Trigonal W2CTa from first principles

This crystal was modelled from Mo2CSi (R-3m; itself made from TaC by substitution) by replacing Mo by W, then replacing Si by Ta.

How was it computed?
r2SCAN: meta-GGA DFT (our DFT code), gave the structure
PBEsol: plane-wave DFT (VASP), relaxed for itself
PBEsol+SOC: plane-wave DFT (our DFT code), at the r2SCAN geometry
PET-OMAD-S: machine-learned potential, relaxed for itself

Computing times, on virtual CPUs of a shared Intel Xeon (Granite Rapids) server
Method | k-points | One run
r2SCAN (our DFT code) | 12×12×12 | 1.7 min on 1 CPU
r2SCAN (VASP) | 12×12×12 | not given
PBEsol (VASP) | 12×12×12 | not given
PBEsol+SOC (our DFT code) | 12×12×12 | 4.3 min on 1 CPU
SCAN (VASP) | 12×12×12 | not given
PET-OMAD-S | n/a | under 1 s on 1 CPU
One run is the wall time to compute the 4-atom cell from scratch, at fixed geometry with those k-points, plus any analysis of its bands, orbitals and charges, which differs between methods.

The density of states is a broadened average over interpolated bands, and can be 20% or more from the value at the Fermi level itself. The formation energy's elemental references include diamond-cubic C. The Fermi velocity is from interpolated bands, which at times puts it 10 to 20% too low.

Where are the atoms?
data_W2CTa
_symmetry_space_group_name_H-M 'R-3m'
_symmetry_Int_Tables_number 166
_cell_length_a 3.034
_cell_length_b 3.034
_cell_length_c 21.133
_cell_angle_alpha 90
_cell_angle_beta 90
_cell_angle_gamma 120
loop_
_atom_site_label
_atom_site_fract_x
_atom_site_fract_y
_atom_site_fract_z
C1 0 0 0
Ta1 0 0 0.5
W1 0 0 0.2761

What does the calculation predict?
Formation energy (eV/atom): r2SCAN gives 0.003, PBEsol gives −0.004, PET-OMAD-S gives 0.021
Volume per atom (Å³): r2SCAN gives 14.04, PBEsol gives 13.88, PET-OMAD-S gives 13.87
Density of states at E_F (states/eV per atom): r2SCAN gives 0.53, PBEsol gives 0.62, PBEsol+SOC gives 0.61
Mean Fermi velocity (10⁵ m/s): r2SCAN gives 4.2, PBEsol gives 3.9, PBEsol+SOC gives 3.6

It has no band gap in r2SCAN, and the states at the Fermi level are mainly W d and Ta d.

What is known of its stability?
At 0 K, PET-OMAD-S finds it unstable against strain.